Relaxed structures: Ti2As

Films of Ti2As with (001) faces were cut to different thicknesses. Each has the bulk's composition, and bare surfaces. The in-plane lattice was held at the bulk's, and all atoms relaxed.

The (001) surface of Ti2As (Pnma), 4.1 Å film, relaxed in r2SCAN:
6
Lattice="6.6221 0 0 0 3.5206 0 0 0 15.7738" pbc="T T F"
As 4.983 2.64 6.7
Ti 0.216 0.88 6.804
Ti 2.404 2.64 7.35
Ti 4.218 0.88 8.423
Ti 6.406 2.64 8.97
As 1.639 0.88 9.074

The (001) surface of Ti2As (Pnma), 4.1 Å film, relaxed in PBEsol:
6
Lattice="6.5746 0 0 0 3.4784 0 0 0 15.7738" pbc="T T F"
As 4.955 2.609 6.684
Ti 0.24 0.87 6.826
Ti 2.394 2.609 7.368
Ti 4.181 0.87 8.406
Ti 6.335 2.609 8.947
As 1.62 0.87 9.089

The (001) surface of Ti2As (Pnma), 8.1 Å film, relaxed in r2SCAN:
12
Lattice="6.6221 0 0 0 3.5206 0 0 0 19.8466" pbc="T T F"
As 5.046 2.64 6.748
Ti 0.224 0.88 6.889
Ti 2.384 2.64 7.276
Ti 4.189 0.88 8.337
As 1.679 0.88 9.043
Ti 6.345 2.64 9.281
Ti 3.034 2.64 10.565
As 4.99 0.88 10.803
Ti 0.878 0.88 11.51
Ti 5.695 2.64 12.571
Ti 3.535 0.88 12.958
As 1.735 2.64 13.098

The (001) surface of Ti2As (Pnma), 8.1 Å film, relaxed in PBEsol:
12
Lattice="6.5746 0 0 0 3.4784 0 0 0 19.8466" pbc="T T F"
As 5.012 2.609 6.749
Ti 0.235 0.87 6.913
Ti 2.365 2.609 7.304
Ti 4.157 0.87 8.345
As 1.663 0.87 9.057
Ti 6.292 2.609 9.278
Ti 3.005 2.609 10.569
As 4.951 0.87 10.79
Ti 0.869 0.87 11.502
Ti 5.652 2.609 12.543
Ti 3.523 0.87 12.934
As 1.724 2.609 13.098

The (001) surface of Ti2As (Pnma), 12.2 Å film, relaxed in r2SCAN:
18
Lattice="6.6221 0 0 0 3.5206 0 0 0 23.9194" pbc="T T F"
As 5.003 2.64 6.739
Ti 0.186 0.88 6.858
Ti 2.351 2.64 7.258
Ti 4.154 0.88 8.338
As 1.645 0.88 9.013
Ti 6.309 2.64 9.254
Ti 2.993 2.64 10.551
As 4.936 0.88 10.814
Ti 0.9 0.88 11.461
Ti 5.722 2.64 12.458
As 1.686 2.64 13.105
Ti 3.63 0.88 13.369
Ti 0.313 0.88 14.665
As 4.977 2.64 14.906
Ti 2.468 2.64 15.582
Ti 4.271 0.88 16.661
Ti 6.436 2.64 17.062
As 1.619 0.88 17.181

The (001) surface of Ti2As (Pnma), 12.2 Å film, relaxed in PBEsol:
18
Lattice="6.5746 0 0 0 3.4784 0 0 0 23.9194" pbc="T T F"
As 4.98 2.609 6.762
Ti 0.206 0.87 6.892
Ti 2.339 2.609 7.297
Ti 4.13 0.87 8.361
As 1.636 0.87 9.037
Ti 6.264 2.609 9.267
Ti 2.976 2.609 10.559
As 4.904 0.87 10.818
Ti 0.893 0.87 11.463
Ti 5.682 2.609 12.457
As 1.67 2.609 13.101
Ti 3.599 0.87 13.36
Ti 0.31 0.87 14.652
As 4.938 2.609 14.882
Ti 2.445 2.609 15.558
Ti 4.236 0.87 16.623
Ti 6.369 2.609 17.027
As 1.594 0.87 17.157

The (001) surface of Ti2As (Pnma), 16.3 Å film, relaxed in r2SCAN:
24
Lattice="6.6221 0 0 0 3.5206 0 0 0 27.9922" pbc="T T F"
As 5.019 2.64 6.716
Ti 0.202 0.88 6.846
Ti 2.373 2.64 7.241
Ti 4.175 0.88 8.324
As 1.664 0.88 8.999
Ti 6.328 2.64 9.235
Ti 3.012 2.64 10.534
As 4.954 0.88 10.803
Ti 0.913 0.88 11.446
Ti 5.743 2.64 12.454
As 1.7 2.64 13.08
Ti 3.65 0.88 13.34
Ti 0.339 0.88 14.652
As 5.011 2.64 14.912
Ti 2.432 2.64 15.538
Ti 4.224 0.88 16.546
As 1.643 0.88 17.189
Ti 6.323 2.64 17.458
Ti 3.017 2.64 18.757
As 4.976 0.88 18.994
Ti 0.864 0.88 19.668
Ti 5.684 2.64 20.751
Ti 3.513 0.88 21.146
As 1.708 2.64 21.276

The (001) surface of Ti2As (Pnma), 16.3 Å film, relaxed in PBEsol:
24
Lattice="6.5746 0 0 0 3.4784 0 0 0 27.9922" pbc="T T F"
As 4.989 2.609 6.754
Ti 0.216 0.87 6.897
Ti 2.354 2.609 7.294
Ti 4.145 0.87 8.362
As 1.651 0.87 9.037
Ti 6.277 2.609 9.263
Ti 2.991 2.609 10.556
As 4.917 0.87 10.821
Ti 0.901 0.87 11.461
Ti 5.701 2.609 12.467
As 1.685 2.609 13.088
Ti 3.62 0.87 13.344
Ti 0.333 0.87 14.649
As 4.973 2.609 14.904
Ti 2.413 2.609 15.525
Ti 4.189 0.87 16.531
As 1.63 0.87 17.171
Ti 6.278 2.609 17.436
Ti 2.99 2.609 18.729
As 4.939 0.87 18.955
Ti 0.858 0.87 19.63
Ti 5.641 2.609 20.698
Ti 3.503 0.87 21.095
As 1.701 2.609 21.238
